Tetragonal Na5F4Br from first principles

This crystal was modelled from Ag5F4Br (I4/m) by replacing Ag by Na.

How was it computed?
Structure relaxed by r2SCAN in a DFT program. Relaxed separately: the hybrid HSE06 and PBEsol.

Computing times, on virtual CPUs of a shared AMD EPYC server
Method | k-points | One run
r2SCAN | 8×8×8 | 56 s on 1 CPU
PBEsol | 8×8×8 | 34 s on 1 CPU
r2SCAN+D3(BJ) | 8×8×8 | 24 s on 1 CPU
HSE06 | 3×3×3 | 27 s on 1 CPU
One run is the wall time to compute the 10-atom cell from scratch, at fixed geometry with those k-points, plus any analysis of its bands, orbitals and charges, which differs between methods. Semilocal runs correct the energies, forces and stresses of HSE06 for a coarse k-mesh, and a single run's time leaves them out.

A machine-learned potential finds that this structure, once disturbed, distorts and gains at least 17 meV per atom. The formation energy's elemental references include the Br2 molecule. The HSE06 k-mesh is coarse, which can put its gap about 0.05 eV off.

Where are the atoms?
The crystal is tetragonal (I4/m). Its primitive cell in fractional coordinates:
a, b, c = 6.031, 6.031, 6.031 Å; α, β, γ = 100.39°, 100.39°, 129.74°
F 0.106 0.6957 0.8017
F 0.894 0.3043 0.1983
F 0.3043 0.106 0.4103
F 0.6957 0.894 0.5897
Br 0.5 0.5 0
Na 0 0 0
Na 0.1692 0.3756 0.5448
Na 0.8308 0.6244 0.4552
Na 0.6244 0.1692 0.7936
Na 0.3756 0.8308 0.2064

What does the calculation predict?
Property | Method and value
Band gap (eV) | r2SCAN gives 5.84, HSE06 gives 6.56, PBEsol gives 4.95
Formation energy (eV/atom) | r2SCAN gives −2.616, HSE06 gives −2.490, PBEsol gives −2.392
Volume per atom (Å³) | r2SCAN gives 15.27, HSE06 gives 15.70, PBEsol gives 15.47
Harmonic-mean electron mass (m_e) | r2SCAN gives 0.488, HSE06 gives 0.486, PBEsol gives 0.472

In r2SCAN the gap is nearly direct; the valence edge is mainly Br p and F p; the conduction edge is mainly Na s.

What is known of its stability?
At 0 K, r2SCAN finds it unstable, with imaginary vibration at the zone centre (down to 66i cm⁻¹).